Relaxed structures: SrFeO3

In SrFeO3, every Sr atom was replaced by Ca or Pb. Each began in the structure of SrFeO3, and the atoms and the lattice relaxed within its symmetry.

SrFeO3 (Pm-3m), spin-polarized, relaxed in optB88-vdW (VASP):
{"group": "Pm-3m", "cell": {"a": 3.834}, "sites": [["Fe", "1b", 0.5, 0.5, 0.5], ["O", "3c", 0, 0.5, 0.5], ["Sr", "1a", 0, 0, 0]]}

SrFeO3 (Pm-3m), spin-polarized, relaxed in rSCAN (VASP):
{"group": "Pm-3m", "cell": {"a": 3.826}, "sites": [["Fe", "1b", 0.5, 0.5, 0.5], ["O", "3c", 0, 0.5, 0.5], ["Sr", "1a", 0, 0, 0]]}

SrFeO3 (Pm-3m), spin-polarized, relaxed in MS-B86bl (VASP):
{"group": "Pm-3m", "cell": {"a": 3.857}, "sites": [["Fe", "1b", 0.5, 0.5, 0.5], ["O", "3c", 0, 0.5, 0.5], ["Sr", "1a", 0, 0, 0]]}

SrFeO3 (Pm-3m), spin-polarized, relaxed in HSE12 (our DFT code):
{"group": "Pm-3m", "cell": {"a": 3.83}, "sites": [["Fe", "1b", 0.5, 0.5, 0.5], ["O", "3c", 0, 0.5, 0.5], ["Sr", "1a", 0, 0, 0]]}

CaFeO3 (Pm-3m), spin-polarized, unstable to distortion according to a learned potential, relaxed in r2SCAN (our DFT code):
{"group": "Pm-3m", "cell": {"a": 3.745}, "sites": [["Ca", "1a", 0, 0, 0], ["Fe", "1b", 0.5, 0.5, 0.5], ["O", "3c", 0, 0.5, 0.5]]}

CaFeO3 (Pm-3m), spin-polarized, unstable to distortion according to a learned potential, relaxed in PBEsol (our DFT code):
{"group": "Pm-3m", "cell": {"a": 3.717}, "sites": [["Ca", "1a", 0, 0, 0], ["Fe", "1b", 0.5, 0.5, 0.5], ["O", "3c", 0, 0.5, 0.5]]}

CaFeO3 (Pm-3m), spin-polarized, unstable to distortion according to a learned potential, relaxed in optB88-vdW (VASP):
{"group": "Pm-3m", "cell": {"a": 3.755}, "sites": [["Ca", "1a", 0, 0, 0], ["Fe", "1b", 0.5, 0.5, 0.5], ["O", "3c", 0, 0.5, 0.5]]}

CaFeO3 (Pm-3m), spin-polarized, unstable to distortion according to a learned potential, relaxed in rSCAN (VASP):
{"group": "Pm-3m", "cell": {"a": 3.746}, "sites": [["Ca", "1a", 0, 0, 0], ["Fe", "1b", 0.5, 0.5, 0.5], ["O", "3c", 0, 0.5, 0.5]]}

CaFeO3 (Pm-3m), spin-polarized, unstable to distortion according to a learned potential, relaxed in MS-B86bl (VASP):
{"group": "Pm-3m", "cell": {"a": 3.785}, "sites": [["Ca", "1a", 0, 0, 0], ["Fe", "1b", 0.5, 0.5, 0.5], ["O", "3c", 0, 0.5, 0.5]]}

CaFeO3 (Pm-3m), spin-polarized, unstable to distortion according to a learned potential, relaxed in HSE06 (our DFT code):
{"group": "Pm-3m", "cell": {"a": 3.767}, "sites": [["Ca", "1a", 0, 0, 0], ["Fe", "1b", 0.5, 0.5, 0.5], ["O", "3c", 0, 0.5, 0.5]]}

CaFeO3 (Pm-3m), spin-polarized, unstable to distortion according to a learned potential, relaxed in HSE12 (our DFT code):
{"group": "Pm-3m", "cell": {"a": 3.763}, "sites": [["Ca", "1a", 0, 0, 0], ["Fe", "1b", 0.5, 0.5, 0.5], ["O", "3c", 0, 0.5, 0.5]]}

CaFeO3 (Pm-3m), spin-polarized, unstable to distortion according to a learned potential, relaxed in WC (SIESTA):
{"group": "Pm-3m", "cell": {"a": 3.734}, "sites": [["Ca", "1a", 0, 0, 0], ["Fe", "1b", 0.5, 0.5, 0.5], ["O", "3c", 0, 0.5, 0.5]]}

PbFeO3 (Pm-3m), spin-polarized, unstable to distortion according to a learned potential, relaxed in r2SCAN (our DFT code):
{"group": "Pm-3m", "cell": {"a": 3.863}, "sites": [["Fe", "1b", 0.5, 0.5, 0.5], ["O", "3c", 0, 0.5, 0.5], ["Pb", "1a", 0, 0, 0]]}

PbFeO3 (Pm-3m), spin-polarized, unstable to distortion according to a learned potential, relaxed in optB88-vdW (VASP):
{"group": "Pm-3m", "cell": {"a": 3.858}, "sites": [["Fe", "1b", 0.5, 0.5, 0.5], ["O", "3c", 0, 0.5, 0.5], ["Pb", "1a", 0, 0, 0]]}

PbFeO3 (Pm-3m), spin-polarized, unstable to distortion according to a learned potential, relaxed in rSCAN (VASP):
{"group": "Pm-3m", "cell": {"a": 3.845}, "sites": [["Fe", "1b", 0.5, 0.5, 0.5], ["O", "3c", 0, 0.5, 0.5], ["Pb", "1a", 0, 0, 0]]}

PbFeO3 (Pm-3m), spin-polarized, unstable to distortion according to a learned potential, relaxed in MS-B86bl (VASP):
{"group": "Pm-3m", "cell": {"a": 3.878}, "sites": [["Fe", "1b", 0.5, 0.5, 0.5], ["O", "3c", 0, 0.5, 0.5], ["Pb", "1a", 0, 0, 0]]}

PbFeO3 (Pm-3m), spin-polarized, unstable to distortion according to a learned potential, relaxed in HSE06 (our DFT code):
{"group": "Pm-3m", "cell": {"a": 3.869}, "sites": [["Fe", "1b", 0.5, 0.5, 0.5], ["O", "3c", 0, 0.5, 0.5], ["Pb", "1a", 0, 0, 0]]}

PbFeO3 (Pm-3m), spin-polarized, unstable to distortion according to a learned potential, relaxed in HSE12 (our DFT code):
{"group": "Pm-3m", "cell": {"a": 3.866}, "sites": [["Fe", "1b", 0.5, 0.5, 0.5], ["O", "3c", 0, 0.5, 0.5], ["Pb", "1a", 0, 0, 0]]}

PbFeO3 (Pm-3m), spin-polarized, unstable to distortion according to a learned potential, relaxed in WC (SIESTA):
{"group": "Pm-3m", "cell": {"a": 3.841}, "sites": [["Fe", "1b", 0.5, 0.5, 0.5], ["O", "3c", 0, 0.5, 0.5], ["Pb", "1a", 0, 0, 0]]}

CaFeO3 (Pm-3m), held on the lattice of SrFeO3, spin-polarized, relaxed in r2SCAN (our DFT code):
{"group": "Pm-3m", "cell": {"a": 3.827}, "sites": [["Ca", "1a", 0, 0, 0], ["Fe", "1b", 0.5, 0.5, 0.5], ["O", "3c", 0, 0.5, 0.5]]}

CaFeO3 (Pm-3m), held on the lattice of SrFeO3, spin-polarized, relaxed in PBEsol (our DFT code):
{"group": "Pm-3m", "cell": {"a": 3.786}, "sites": [["Ca", "1a", 0, 0, 0], ["Fe", "1b", 0.5, 0.5, 0.5], ["O", "3c", 0, 0.5, 0.5]]}

CaFeO3 (Pm-3m), held on the lattice of SrFeO3, spin-polarized, relaxed in optB88-vdW (VASP):
{"group": "Pm-3m", "cell": {"a": 3.834}, "sites": [["Ca", "1a", 0, 0, 0], ["Fe", "1b", 0.5, 0.5, 0.5], ["O", "3c", 0, 0.5, 0.5]]}

CaFeO3 (Pm-3m), held on the lattice of SrFeO3, spin-polarized, relaxed in rSCAN (VASP):
{"group": "Pm-3m", "cell": {"a": 3.826}, "sites": [["Ca", "1a", 0, 0, 0], ["Fe", "1b", 0.5, 0.5, 0.5], ["O", "3c", 0, 0.5, 0.5]]}

CaFeO3 (Pm-3m), held on the lattice of SrFeO3, spin-polarized, relaxed in MS-B86bl (VASP):
{"group": "Pm-3m", "cell": {"a": 3.857}, "sites": [["Ca", "1a", 0, 0, 0], ["Fe", "1b", 0.5, 0.5, 0.5], ["O", "3c", 0, 0.5, 0.5]]}

CaFeO3 (Pm-3m), held on the lattice of SrFeO3, spin-polarized, relaxed in HSE06 (our DFT code):
{"group": "Pm-3m", "cell": {"a": 3.834}, "sites": [["Ca", "1a", 0, 0, 0], ["Fe", "1b", 0.5, 0.5, 0.5], ["O", "3c", 0, 0.5, 0.5]]}

CaFeO3 (Pm-3m), held on the lattice of SrFeO3, spin-polarized, relaxed in HSE12 (our DFT code):
{"group": "Pm-3m", "cell": {"a": 3.83}, "sites": [["Ca", "1a", 0, 0, 0], ["Fe", "1b", 0.5, 0.5, 0.5], ["O", "3c", 0, 0.5, 0.5]]}

CaFeO3 (Pm-3m), held on the lattice of SrFeO3, spin-polarized, relaxed in WC (SIESTA):
{"group": "Pm-3m", "cell": {"a": 3.805}, "sites": [["Ca", "1a", 0, 0, 0], ["Fe", "1b", 0.5, 0.5, 0.5], ["O", "3c", 0, 0.5, 0.5]]}
